Computed properties of Pb2SnSiAs4 (I-42m)

This crystal was built from Zn2SnSiAs4 (I-42m) by replacing Zn by Pb.

VASP relaxed the cell in r2SCAN, with PBE PAW potentials (Si, As, Sn_d, Pb_d), a 450 eV cutoff, Gaussian smearing of 0.1 eV. That geometry also served for the hybrid HSE06 (VASP). A copy was also relaxed with PBEsol (GPAW) and the machine-learned potential PET-MAD-S 1.6.

Computing times, on virtual CPUs of a shared Intel Xeon server
Method | k-points | One run
r2SCAN (VASP) | 9×9×9 | not given
r2SCAN (GPAW) | 9×9×9 | 18 min on 8 CPUs
PBEsol (GPAW) | 9×9×9 | 4.6 min on 8 CPUs
MS2 (VASP) | 9×9×9 | not given
HSE06 (VASP) | 8×8×8 | not given
PET-MAD-S 1.6 | n/a | under 1 s on 1 CPU
One run is the wall time to compute the 8-atom cell from scratch, at fixed geometry with those k-points, plus any analysis of its bands, orbitals and charges, which differs between methods. HSE06 (VASP) takes its exact exchange from every second k-point along each axis.

A machine-learned potential finds that this structure, once disturbed, distorts and gains at least 97 meV per atom. HSE06 tends to make a metal's bands too wide and its moments too large, so a GGA is often nearer to measurement. The density of states is a broadened average over interpolated bands, and can be 20% or more from the value at the Fermi level itself.

{"space_group": "I-42m (No. 121)", "abc_angstrom": [5.844, 5.844, 14.12], "angles": [90, 90, 90], "sites": [["Si", "2b", 0, 0, 0.5], ["Pb", "4d", 0, 0.5, 0.25], ["As", "8i", 0.2729, 0.2729, 0.1038], ["Sn", "2a", 0, 0, 0]]}

At 0 K, PET-MAD-S 1.6 finds it unstable against strain. In r2SCAN it is unstable against its elements.

Formation energy (eV/atom): r2SCAN gives 0.105, PBEsol gives 0.189, PET-MAD-S 1.6 gives 0.115
Volume per atom (Å³): r2SCAN gives 30.14, PBEsol gives 29.55, PET-MAD-S 1.6 gives 30.13
Density of states at E_F (states/eV per atom): r2SCAN gives 0.34, HSE06 gives 0.24, PBEsol gives 0.46

It has no band gap in r2SCAN. It has none in HSE06 either.